Relaxed structures: LaScO3

In LaScO3, a fraction x of the Sc atoms was replaced by Al. Every composition used one cell of 10 atoms with 2 of these sites, and the atoms and the lattice relaxed.

LaScO3 (C2/m), relaxed in PBEsol (VASP):
{"group": "C2/m", "cell": {"a": 13.465, "b": 3.863, "c": 6.152, "beta": 94.07}, "sites": [["La", "4i", 0.1371, 0, 0.3854], ["O", "4i", 0.0461, 0, 0.7126], ["O", "4i", 0.0889, 0.5, 0.1452], ["O", "4i", 0.1843, 0.5, 0.6141], ["Sc", "4i", 0.0713, 0.5, 0.8214]]}

LaAlO3 (C2/m), relaxed in PBEsol (VASP):
{"group": "C2/m", "cell": {"a": 13.137, "b": 3.735, "c": 5.725, "beta": 90.84}, "sites": [["Al", "4i", 0.0629, 0.5, 0.1874], ["La", "4i", 0.1399, 0, 0.637], ["O", "4i", 0.0445, 0, 0.2742], ["O", "4i", 0.0848, 0.5, 0.8783], ["O", "4i", 0.1763, 0.5, 0.377]]}
